Cubic NaLi3Ca4Tl4Sn4 from first principles

This crystal was modelled from NaCaTlSn (F-43m) by replacing 75% of the Na by Li in an ordered pattern.

How was it computed?
Structure relaxed by r2SCAN in our DFT code. Relaxed separately: the hybrid HSE06 (our DFT code), PBEsol (our DFT code) and the machine-learned potential PET-MAD-S 1.6.

Computing times, on virtual CPUs of a shared AMD EPYC server
Method | k-points | One run
r2SCAN (our DFT code) | 4×4×4 | 62 s on 1 CPU
r2SCAN (VASP) | 4×4×4 | not given
PBEsol (our DFT code) | 4×4×4 | 33 s on 1 CPU
r2SCAN+D3(BJ)-ATM (our DFT code) | 4×4×4 | 40 s on 1 CPU
TASK (VASP) | 4×4×4 | not given
sX-LDA (VASP) | 2×2×2 | not given
HSE06 (our DFT code) | 2×2×2 | 65 s on 1 CPU
PET-MAD-S 1.6 | n/a | under 1 s on 1 CPU
One run is the wall time to compute the 16-atom cell from scratch, at fixed geometry with those k-points, plus any analysis of its bands, orbitals and charges, which differs between methods. Semilocal runs correct the energies, forces and stresses of HSE06 (our DFT code) for a coarse k-mesh, and a single run's time leaves them out.

Spin-orbit coupling is left out of the properties listed below, though the crystal holds Tl. The HSE06 k-mesh is coarse, which can put its gap about 0.1 eV off.

What does the calculation predict?
Property | r2SCAN | HSE06 | PBEsol | PET-MAD-S 1.6
Band gap (eV) | 0.12 | 0.26 | 0.00 | n/a
Formation energy (eV/atom) | −0.454 | −0.406 | −0.447 | −0.445
Volume per atom (Å³) | 25.97 | 26.26 | 25.07 | 25.70

What is known of its stability?
At 0 K, PBEsol finds a vibration that is very soft or unstable.

Where are the atoms?
Cubic, P-43m (No. 215), with a = 7.462 Å
Li 3d (0, 0, 1/2)
Na 1b (1/2, 1/2, 1/2)
Ca 3c (0, 1/2, 1/2), 1a (0, 0, 0)
Sn 4e (0.245, 0.245, 0.245)
Tl 4e (0.245, 0.245, 0.755)